Relaxed structures: Ag3Cu3Sn2

A uniaxial stress strained Ag3Cu3Sn2 along [1-100]. Positive strain is tensile. The atoms and the rest of the lattice relaxed, so that the only stress is the imposed one.

Ag3Cu3Sn2 (P-6m2), unstable to distortion according to a learned potential, relaxed in r2SCAN (VASP):
{"group": "P-6m2", "cell": {"a": 5.842, "c": 4.49}, "sites": [["Ag", "3j", 0.5066, 0.0132, 0], ["Cu", "3k", 0.343, 0.1715, 0.5], ["Sn", "1a", 0, 0, 0], ["Sn", "1d", "1/3", "2/3", 0.5]]}

Ag3Cu3Sn2 (P-6m2), -2.4% uniaxial strain along [1-100], relaxed in r2SCAN (VASP):
{"group": "Amm2", "cell": {"a": 4.534, "b": 5.892, "c": 9.876}, "sites": [["Ag", "2a", 0, 0, 0.5048], ["Ag", "4d", 0, 0.239, 0.7478], ["Cu", "2b", 0.5, 0, 0.8298], ["Cu", "4e", 0.5, 0.2384, 0.5854], ["Sn", "2a", 0, 0, 0.0016], ["Sn", "2b", 0.5, 0, 0.3308]]}

Ag3Cu3Sn2 (P-6m2), -2.4% uniaxial strain along [1-100], relaxed in PBEsol (VASP):
{"group": "Amm2", "cell": {"a": 4.504, "b": 5.836, "c": 9.773}, "sites": [["Ag", "2a", 0, 0, 0.5044], ["Ag", "4d", 0, 0.2392, 0.7481], ["Cu", "2b", 0.5, 0, 0.83], ["Cu", "4e", 0.5, 0.2379, 0.5852], ["Sn", "2a", 0, 0, 0.0019], ["Sn", "2b", 0.5, 0, 0.3304]]}

Ag3Cu3Sn2 (P-6m2), -1.2% uniaxial strain along [1-100], relaxed in r2SCAN (VASP):
{"group": "Amm2", "cell": {"a": 4.512, "b": 5.865, "c": 9.997}, "sites": [["Ag", "2a", 0, 0, 0.5055], ["Ag", "4d", 0, 0.2395, 0.7472], ["Cu", "2b", 0.5, 0, 0.8293], ["Cu", "4e", 0.5, 0.2404, 0.5857], ["Sn", "2a", 0, 0, 0.0008], ["Sn", "2b", 0.5, 0, 0.332]]}

Ag3Cu3Sn2 (P-6m2), -1.2% uniaxial strain along [1-100], relaxed in PBEsol (VASP):
{"group": "Amm2", "cell": {"a": 4.483, "b": 5.807, "c": 9.893}, "sites": [["Ag", "2a", 0, 0, 0.5052], ["Ag", "4d", 0, 0.24, 0.7475], ["Cu", "2b", 0.5, 0, 0.8291], ["Cu", "4e", 0.5, 0.2399, 0.5856], ["Sn", "2a", 0, 0, 0.001], ["Sn", "2b", 0.5, 0, 0.3318]]}

Ag3Cu3Sn2 (P-6m2), +1.2% uniaxial strain along [1-100], relaxed in r2SCAN (VASP):
{"group": "Amm2", "cell": {"a": 4.47, "b": 5.823, "c": 10.24}, "sites": [["Ag", "2a", 0, 0, 0.4923], ["Ag", "4d", 0, 0.2407, 0.2538], ["Cu", "2b", 0.5, 0, 0.1724], ["Cu", "4e", 0.5, 0.2449, 0.4141], ["Sn", "2a", 0, 0, 0.0008], ["Sn", "2b", 0.5, 0, 0.6654]]}

Ag3Cu3Sn2 (P-6m2), +1.2% uniaxial strain along [1-100], relaxed in PBEsol (VASP):
{"group": "Amm2", "cell": {"a": 4.446, "b": 5.757, "c": 10.133}, "sites": [["Ag", "2a", 0, 0, 0.4928], ["Ag", "4d", 0, 0.2415, 0.2537], ["Cu", "2b", 0.5, 0, 0.1737], ["Cu", "4e", 0.5, 0.2439, 0.4134], ["Sn", "2a", 0, 0, 0.001], ["Sn", "2b", 0.5, 0, 0.6651]]}

Ag3Cu3Sn2 (P-6m2), +2.4% uniaxial strain along [1-100], relaxed in r2SCAN (VASP):
{"group": "Amm2", "cell": {"a": 4.453, "b": 5.803, "c": 10.361}, "sites": [["Ag", "2a", 0, 0, 0.491], ["Ag", "4d", 0, 0.2414, 0.2543], ["Cu", "2b", 0.5, 0, 0.1749], ["Cu", "4e", 0.5, 0.2474, 0.4133], ["Sn", "2a", 0, 0, 0.0017], ["Sn", "2b", 0.5, 0, 0.6639]]}

Ag3Cu3Sn2 (P-6m2), +2.4% uniaxial strain along [1-100], relaxed in PBEsol (VASP):
{"group": "Amm2", "cell": {"a": 4.431, "b": 5.735, "c": 10.253}, "sites": [["Ag", "2a", 0, 0, 0.4917], ["Ag", "4d", 0, 0.2423, 0.2542], ["Cu", "2b", 0.5, 0, 0.1754], ["Cu", "4e", 0.5, 0.2456, 0.4128], ["Sn", "2a", 0, 0, 0.0019], ["Sn", "2b", 0.5, 0, 0.6637]]}

Ag3Cu3Sn2 (P-6m2), +2.4% uniaxial strain along [1-100], other dimensions held, relaxed in r2SCAN (VASP):
{"group": "Amm2", "cell": {"a": 4.491, "b": 5.842, "c": 10.361}, "sites": [["Ag", "2a", 0, 0, 0.4914], ["Ag", "4d", 0, 0.2411, 0.254], ["Cu", "2b", 0.5, 0, 0.1767], ["Cu", "4e", 0.5, 0.2442, 0.4126], ["Sn", "2a", 0, 0, 0.0012], ["Sn", "2b", 0.5, 0, 0.6644]]}

Ag3Cu3Sn2 (P-6m2), +2.4% uniaxial strain along [1-100], other dimensions held, relaxed in PBEsol (VASP):
{"group": "Amm2", "cell": {"a": 4.464, "b": 5.781, "c": 10.253}, "sites": [["Ag", "2a", 0, 0, 0.4919], ["Ag", "4d", 0, 0.2418, 0.2539], ["Cu", "2b", 0.5, 0, 0.1763], ["Cu", "4e", 0.5, 0.2433, 0.4124], ["Sn", "2a", 0, 0, 0.0014], ["Sn", "2b", 0.5, 0, 0.6643]]}
